Relaxed structures: V

In pure V, every V atom was replaced by Mo, Ta or W. Each began in the structure of V, and the atoms and the lattice relaxed within its symmetry.

V (Pm-3n), relaxed in BEEF-vdW (VASP):
{"group": "Pm-3n", "cell": {"a": 4.789}, "sites": [["V", "2a", 0, 0, 0], ["V", "6c", 0, 0.5, 0.25]]}

Mo (Pm-3n), relaxed in BEEF-vdW (VASP):
{"group": "Pm-3n", "cell": {"a": 5.055}, "sites": [["Mo", "2a", 0, 0, 0], ["Mo", "6c", 0, 0.5, 0.25]]}

Mo (Pm-3n), relaxed in LDA (GPAW):
{"group": "Pm-3n", "cell": {"a": 4.958}, "sites": [["Mo", "2a", 0, 0, 0], ["Mo", "6c", 0, 0.5, 0.25]]}

Ta (Pm-3n), relaxed in BEEF-vdW (VASP):
{"group": "Pm-3n", "cell": {"a": 5.317}, "sites": [["Ta", "2a", 0, 0, 0], ["Ta", "6c", 0, 0.5, 0.25]]}

W (Pm-3n), relaxed in BEEF-vdW (VASP):
{"group": "Pm-3n", "cell": {"a": 5.085}, "sites": [["W", "2a", 0, 0, 0], ["W", "6c", 0, 0.5, 0.25]]}
